Relaxed structures: HfTaSi2C4

In HfTaSi2C4, every Ta atom was replaced by Ti, Zr or Nb. Each began in the structure of HfTaSi2C4, and the atoms and the lattice relaxed within its symmetry.

HfTaSi2C4 (P3m1), relaxed in PBEsol (VASP):
{"group": "P3m1", "cell": {"a": 3.258, "c": 10.916}, "sites": [["C", "1a", 0, 0, 0.5107], ["C", "1a", 0, 0, 0.9979], ["C", "1b", "1/3", "2/3", 0.224], ["C", "1c", "2/3", "1/3", 0.7736], ["Hf", "1b", "1/3", "2/3", 0.4285], ["Si", "1a", 0, 0, 0.1757], ["Si", "1c", "2/3", "1/3", 0.9461], ["Ta", "1a", 0, 0, 0.6956]]}

HfTaSi2C4 (P3m1), relaxed in LAK (VASP):
{"group": "P3m1", "cell": {"a": 3.292, "c": 10.985}, "sites": [["C", "1a", 0, 0, 0.5098], ["C", "1a", 0, 0, 0.998], ["C", "1b", "1/3", "2/3", 0.2243], ["C", "1c", "2/3", "1/3", 0.7738], ["Hf", "1b", "1/3", "2/3", 0.4301], ["Si", "1a", 0, 0, 0.1749], ["Si", "1c", "2/3", "1/3", 0.9452], ["Ta", "1a", 0, 0, 0.6959]]}

HfTaSi2C4 (P3m1), relaxed in r2SCAN-L (VASP):
{"group": "P3m1", "cell": {"a": 3.273, "c": 10.957}, "sites": [["C", "1a", 0, 0, 0.5105], ["C", "1a", 0, 0, 0.9981], ["C", "1b", "1/3", "2/3", 0.2237], ["C", "1c", "2/3", "1/3", 0.7743], ["Hf", "1b", "1/3", "2/3", 0.4287], ["Si", "1a", 0, 0, 0.1749], ["Si", "1c", "2/3", "1/3", 0.9459], ["Ta", "1a", 0, 0, 0.6958]]}

HfTiSi2C4 (P3m1), relaxed in r2SCAN (VASP):
{"group": "P3m1", "cell": {"a": 3.263, "c": 10.755}, "sites": [["C", "1a", 0, 0, 0.5132], ["C", "1a", 0, 0, 0.9951], ["C", "1b", "1/3", "2/3", 0.2252], ["C", "1c", "2/3", "1/3", 0.768], ["Hf", "1b", "1/3", "2/3", 0.4325], ["Si", "1a", 0, 0, 0.1735], ["Si", "1c", "2/3", "1/3", 0.9407], ["Ti", "1a", 0, 0, 0.7036]]}

HfTiSi2C4 (P3m1), relaxed in PBEsol (VASP):
{"group": "P3m1", "cell": {"a": 3.251, "c": 10.719}, "sites": [["C", "1a", 0, 0, 0.5139], ["C", "1a", 0, 0, 0.9948], ["C", "1b", "1/3", "2/3", 0.2252], ["C", "1c", "2/3", "1/3", 0.7673], ["Hf", "1b", "1/3", "2/3", 0.4324], ["Si", "1a", 0, 0, 0.1742], ["Si", "1c", "2/3", "1/3", 0.9408], ["Ti", "1a", 0, 0, 0.7035]]}

HfTiSi2C4 (P3m1), relaxed in r2SCAN-L (VASP):
{"group": "P3m1", "cell": {"a": 3.264, "c": 10.769}, "sites": [["C", "1a", 0, 0, 0.5136], ["C", "1a", 0, 0, 0.9953], ["C", "1b", "1/3", "2/3", 0.225], ["C", "1c", "2/3", "1/3", 0.7682], ["Hf", "1b", "1/3", "2/3", 0.4323], ["Si", "1a", 0, 0, 0.1734], ["Si", "1c", "2/3", "1/3", 0.9408], ["Ti", "1a", 0, 0, 0.7035]]}

HfZrSi2C4 (P3m1), relaxed in PBEsol (VASP):
{"group": "P3m1", "cell": {"a": 3.312, "c": 11.0}, "sites": [["C", "1a", 0, 0, 0.5006], ["C", "1a", 0, 0, 0], ["C", "1b", "1/3", "2/3", 0.2232], ["C", "1c", "2/3", "1/3", 0.7801], ["Hf", "1b", "1/3", "2/3", 0.4249], ["Si", "1a", 0, 0, 0.1746], ["Si", "1c", "2/3", "1/3", 0.9484], ["Zr", "1a", 0, 0, 0.7003]]}

HfZrSi2C4 (P3m1), relaxed in r2SCAN-L (VASP):
{"group": "P3m1", "cell": {"a": 3.329, "c": 11.045}, "sites": [["C", "1a", 0, 0, 0.0001], ["C", "1a", 0, 0, 0.5005], ["C", "1b", "1/3", "2/3", 0.223], ["C", "1c", "2/3", "1/3", 0.7807], ["Hf", "1b", "1/3", "2/3", 0.4249], ["Si", "1a", 0, 0, 0.1736], ["Si", "1c", "2/3", "1/3", 0.948], ["Zr", "1a", 0, 0, 0.7011]]}

HfNbSi2C4 (P3m1), relaxed in r2SCAN (VASP):
{"group": "P3m1", "cell": {"a": 3.272, "c": 10.934}, "sites": [["C", "1a", 0, 0, 0.5103], ["C", "1a", 0, 0, 0.9979], ["C", "1b", "1/3", "2/3", 0.224], ["C", "1c", "2/3", "1/3", 0.7741], ["Hf", "1b", "1/3", "2/3", 0.4289], ["Nb", "1a", 0, 0, 0.6963], ["Si", "1a", 0, 0, 0.175], ["Si", "1c", "2/3", "1/3", 0.9456]]}

HfNbSi2C4 (P3m1), relaxed in PBEsol (VASP):
{"group": "P3m1", "cell": {"a": 3.256, "c": 10.916}, "sites": [["C", "1a", 0, 0, 0.511], ["C", "1a", 0, 0, 0.9978], ["C", "1b", "1/3", "2/3", 0.2239], ["C", "1c", "2/3", "1/3", 0.7739], ["Hf", "1b", "1/3", "2/3", 0.4282], ["Nb", "1a", 0, 0, 0.6958], ["Si", "1a", 0, 0, 0.1756], ["Si", "1c", "2/3", "1/3", 0.9459]]}

HfNbSi2C4 (P3m1), relaxed in LAK (VASP):
{"group": "P3m1", "cell": {"a": 3.292, "c": 10.992}, "sites": [["C", "1a", 0, 0, 0.51], ["C", "1a", 0, 0, 0.998], ["C", "1b", "1/3", "2/3", 0.2242], ["C", "1c", "2/3", "1/3", 0.7743], ["Hf", "1b", "1/3", "2/3", 0.4294], ["Nb", "1a", 0, 0, 0.6963], ["Si", "1a", 0, 0, 0.1746], ["Si", "1c", "2/3", "1/3", 0.9452]]}

HfNbSi2C4 (P3m1), relaxed in r2SCAN-L (VASP):
{"group": "P3m1", "cell": {"a": 3.273, "c": 10.96}, "sites": [["C", "1a", 0, 0, 0.5106], ["C", "1a", 0, 0, 0.9981], ["C", "1b", "1/3", "2/3", 0.2236], ["C", "1c", "2/3", "1/3", 0.7747], ["Hf", "1b", "1/3", "2/3", 0.4283], ["Nb", "1a", 0, 0, 0.6962], ["Si", "1a", 0, 0, 0.1747], ["Si", "1c", "2/3", "1/3", 0.9458]]}
